Relaxed structures: BaMgC2O6

In BaMgC2O6, every Mg atom was replaced by Ca, Zn or Cd. Each began in the structure of BaMgC2O6, and the atoms and the lattice relaxed within its symmetry.

BaMgC2O6 (R-3m), relaxed in PBEsol (VASP):
{"group": "R-3m", "cell": {"a": 5.029, "c": 16.444}, "sites": [["Ba", "3a", 0, 0, 0], ["C", "6c", 0, 0, 0.2413], ["Mg", "3b", 0, 0, 0.5], ["O", "18h", 0.0371, 0.5186, 0.9102]]}

BaMgC2O6 (R-3m), relaxed in LAK (VASP):
{"group": "R-3m", "cell": {"a": 5.051, "c": 16.58}, "sites": [["Ba", "3a", 0, 0, 0], ["C", "6c", 0, 0, 0.2398], ["Mg", "3b", 0, 0, 0.5], ["O", "18h", 0.0384, 0.5192, 0.9087]]}

BaMgC2O6 (R-3m), relaxed in PBEsol+D3(BJ) (SIESTA):
{"group": "R-3m", "cell": {"a": 5.031, "c": 16.223}, "sites": [["Ba", "3a", 0, 0, 0], ["C", "6c", 0, 0, 0.2419], ["Mg", "3b", 0, 0, 0.5], ["O", "18h", 0.0356, 0.5178, 0.9112]]}

BaCaC2O6 (R-3m), unstable to distortion according to a learned potential, relaxed in PBEsol+D3(BJ) (SIESTA):
{"group": "R-3m", "cell": {"a": 5.185, "c": 17.529}, "sites": [["Ba", "3a", 0, 0, 0], ["C", "6c", 0, 0, 0.2507], ["Ca", "3b", 0, 0, 0.5], ["O", "18h", 0.0439, 0.5219, 0.9188]]}

BaZnC2O6 (R-3m), unstable to distortion according to a learned potential, relaxed in PBEsol+D3(BJ) (SIESTA):
{"group": "R-3m", "cell": {"a": 5.005, "c": 16.449}, "sites": [["Ba", "3a", 0, 0, 0], ["C", "6c", 0, 0, 0.2424], ["O", "18h", 0.0335, 0.5168, 0.9125], ["Zn", "3b", 0, 0, 0.5]]}

BaCdC2O6 (R-3m), unstable to distortion according to a learned potential, relaxed in LAK (VASP):
{"group": "R-3m", "cell": {"a": 5.195, "c": 17.93}, "sites": [["Ba", "3a", 0, 0, 0], ["C", "6c", 0, 0, 0.2488], ["Cd", "3b", 0, 0, 0.5], ["O", "18h", 0.0462, 0.5231, 0.9178]]}

BaCdC2O6 (R-3m), unstable to distortion according to a learned potential, relaxed in PBEsol+D3(BJ) (SIESTA):
{"group": "R-3m", "cell": {"a": 5.117, "c": 17.605}, "sites": [["Ba", "3a", 0, 0, 0], ["C", "6c", 0, 0, 0.2498], ["Cd", "3b", 0, 0, 0.5], ["O", "18h", 0.0398, 0.5199, 0.9193]]}

BaCdC2O6 (R-3m), held on the lattice of BaMgC2O6, relaxed in PBEsol (VASP):
{"group": "R-3m", "cell": {"a": 5.029, "c": 16.444}, "sites": [["Ba", "3a", 0, 0, 0], ["C", "6c", 0, 0, 0.2513], ["Cd", "3b", 0, 0, 0.5], ["O", "18h", 0.0393, 0.5196, 0.9208]]}

BaCdC2O6 (R-3m), held on the lattice of BaMgC2O6, relaxed in PBEsol+D3(BJ) (SIESTA):
{"group": "R-3m", "cell": {"a": 5.031, "c": 16.223}, "sites": [["Ba", "3a", 0, 0, 0], ["C", "6c", 0, 0, 0.2513], ["Cd", "3b", 0, 0, 0.5], ["O", "18h", 0.0377, 0.5188, 0.9212]]}
